Relaxed structures: Gd2O3

One point defect at a time was put into Gd2O3: O interstitial; Li interstitial. The perfect cell has 40 atoms. Its lattice was held, and the atoms relaxed.

Gd2O3 (Ia-3), spin-polarized, relaxed in PBE:
{"group": "Ia-3", "cell": {"a": 10.853}, "sites": [["Gd", "8b", 0.25, 0.25, 0.25], ["Gd", "24d", 0, 0.25, 0.4685], ["O", "48e", 0.1093, 0.1506, 0.6207]]}

A neutral O interstitial in Gd2O3 (Ia-3), 40-atom cell, spin-polarized, relaxed in PBE:
{"group": "R3", "cell": {"a": 15.349, "c": 9.399}, "sites": [["Gd", "3a", 0, 0, 0.4765], ["Gd", "9b", 0.0046, 0.503, 0.5029], ["Gd", "9b", 0.0087, 0.2405, 0.5225], ["Gd", "9b", 0.0661, 0.9015, 0.1512], ["Gd", "9b", 0.103, 0.6792, 0.1477], ["Gd", "9b", 0.1778, 0.0733, 0.8515], ["O", "3a", 0, 0, 0.2296], ["O", "9b", 0.0003, 0.2691, 0.7617], ["O", "9b", 0.007, 0.5257, 0.2554], ["O", "9b", 0.0647, 0.9057, 0.894], ["O", "9b", 0.0655, 0.6689, 0.9078], ["O", "9b", 0.0783, 0.1684, 0.3931], ["O", "9b", 0.1475, 0.3365, 0.0805], ["O", "9b", 0.1569, 0.0839, 0.6084], ["O", "9b", 0.1771, 0.0692, 0.1001]]}

A neutral Li interstitial in Gd2O3 (Ia-3), 40-atom cell, spin-polarized, relaxed in PBE:
41
Lattice="-5.4267 5.4267 5.4267 5.4267 -5.4267 5.4267 5.4267 5.4267 -5.4267" pbc="T T T"
Gd 4.984 5.398 -2.74
O 6.602 1.609 -1.349
O 4.19 3.752 -1.327
O 1.596 1.296 -1.209
O 3.767 6.698 -1.222
Gd 8.104 0.314 -0.03
Gd 2.677 5.055 -0.023
Gd 5.392 2.674 0.3
Gd -0.026 8.122 0.311
O 1.593 6.706 1.131
O 3.63 1.195 1.317
O -1.236 1.617 1.275
O 1.175 3.76 1.296
O 6.701 1.171 1.584
O 4.102 4.214 1.602
O -1.331 6.611 1.646
O 1.347 -1.148 1.664
Gd 2.73 8.007 2.634
Li 2.411 -0.029 2.687
Gd 5.144 -0.029 2.687
Gd 8.108 2.685 2.676
Gd 2.73 2.789 2.74
Gd 0.295 5.398 2.687
O 1.347 1.09 3.71
O -1.331 4.185 3.729
O 6.701 -1.229 3.79
O 4.102 6.581 3.772
O 3.63 -1.253 4.057
O 4.243 1.611 4.122
O 6.592 3.774 4.098
O 1.593 4.09 4.243
Gd 5.392 -2.731 5.074
Gd -0.026 2.673 5.063
Gd -2.713 5.058 5.317
Gd 2.714 0.311 5.484
O 1.596 -1.353 6.583
O 3.767 4.097 6.596
O 1.166 1.595 6.703
O -1.184 3.758 6.679
Gd 0.314 -0.029 8.114
Gd 2.681 2.684 8.125
